In2Ga2SbBi3 (Pm)

The starting structure is that of InBi (P4/nmm), with 1/4 of the Bi replaced by Sb and 1/2 of the In replaced by Ga in one ordered arrangement.

How was it computed?
PBEsol: plane-wave DFT (VASP), gave the structure
MACE-MPA-0: machine-learned potential, relaxed for itself

Computing times, on virtual CPUs of a shared server
Method | k-points | One run
PBEsol (VASP) | 9×8×4 | 2.7 min on 4 CPUs
SCAN (VASP) | 9×8×4 | 21 min on 6 CPUs
MACE-MPA-0 | n/a | under 1 s on 1 CPU
One run is the wall time to compute the 8-atom cell from scratch, at fixed geometry with those k-points, plus any analysis of its bands, orbitals and charges, which differs between methods.

The density of states is a broadened average over interpolated bands, and can be 20% or more from the value at the Fermi level itself. The orbitals' densities at the program's own Fermi level add up to more than the PBEsol density of states. Two such values in three are over 10% too low, and some by half.

What does the calculation predict?
Property | Method and value
Formation energy (eV/atom) | PBEsol gives 0.028, MACE-MPA-0 gives 0.013
Volume per atom (Å³) | PBEsol gives 27.00, MACE-MPA-0 gives 29.76
Bulk modulus (GPa) | MACE-MPA-0 gives 22
Density of states at E_F (states/eV per atom) | PBEsol gives 0.28

It has no band gap in PBEsol. Local-orbital PBE in the program CP2K has no result, as it failed a test of convergence.

What is known of its stability?
At 0 K, MACE-MPA-0 finds no imaginary vibration in a supercell of 32 atoms. In PBEsol it is unstable against its elements.

Where are the atoms?
The crystal is monoclinic (Pm). Its primitive cell in extended XYZ format, in Å:
8
Lattice="-4.7502 0 0.0014 0 -4.7839 0 -0.0204 0 9.5059" pbc="T T T"
Ga -0.026 -2.392 7.117
Ga -4.754 0 9.493
In -4.727 -2.392 2.382
In -4.744 0 4.765
Sb -2.941 -2.392 4.876
Bi -2.93 -2.392 9.413
Bi -1.838 0 7.196
Bi -1.893 0 2.295